Hexagonal Hf2In from first principles

This crystal was built from Zr2In (P63/mmc) by replacing Zr by Hf.

How was it computed?
We optimised the atoms and lattice with plane-wave r2SCAN in our DFT code, keeping the symmetry. For comparison we relaxed it with the hybrid HSE06 (our DFT code), PBEsol (our DFT code) and the machine-learned potential PET-OMAD-S.

Computing times, on virtual CPUs of a shared AMD EPYC server
Method | k-points | One run
r2SCAN (our DFT code) | 8×8×6 | 49 s on 1 CPU
r2SCAN (VASP) | 8×8×6 | not given
PBEsol (our DFT code) | 8×8×6 | 23 s on 1 CPU
revTPSS (VASP) | 8×8×6 | not given
HSE06 (our DFT code) | 7×7×5 | 39 s on 6 CPUs
PET-OMAD-S | n/a | under 1 s on 1 CPU
One run is the wall time to compute the 6-atom cell from scratch, at fixed geometry with those k-points, plus any analysis of its bands, orbitals and charges, which differs between methods.

HSE06 tends to make a metal's bands too wide and its moments too large, so a GGA is often nearer to measurement. The density of states is a broadened average over interpolated bands, and can be 20% or more from the value at the Fermi level itself.

Where are the atoms?
The crystal is hexagonal (P63/mmc). Its primitive cell in extended XYZ format, in Å:
6
Lattice="4.991 0 0 -2.4955 4.3223 0 0 0 5.9935" pbc="T T T"
Hf 0 0 0
Hf 0 0 2.997
Hf 0 2.882 1.498
Hf 2.495 1.441 4.495
In 0 2.882 4.495
In 2.495 1.441 1.498

What is known of its stability?
At 0 K, r2SCAN finds no imaginary vibration at the zone centre.

What does the calculation predict?
Formation energy (eV/atom): r2SCAN gives −0.177, HSE06 gives −0.143, PBEsol gives −0.153, PET-OMAD-S gives −0.171
Volume per atom (Å³): r2SCAN gives 21.55, HSE06 gives 21.77, PBEsol gives 20.99, PET-OMAD-S gives 21.07
Bulk modulus (GPa): HSE06 gives 112, PBEsol gives 116, PET-OMAD-S gives 108
Density of states within 0.4 eV of E_F (states/eV per atom): r2SCAN gives 0.90, HSE06 gives 0.74, PBEsol gives 0.97
Shear modulus (GPa): HSE06 gives 54, PBEsol gives 52, PET-OMAD-S gives 51
Debye temperature from elasticity (K): HSE06 gives 253, PBEsol gives 247, PET-OMAD-S gives 244

It has no band gap in r2SCAN, and the states at the Fermi level are mainly Hf d. It has none in HSE06 either.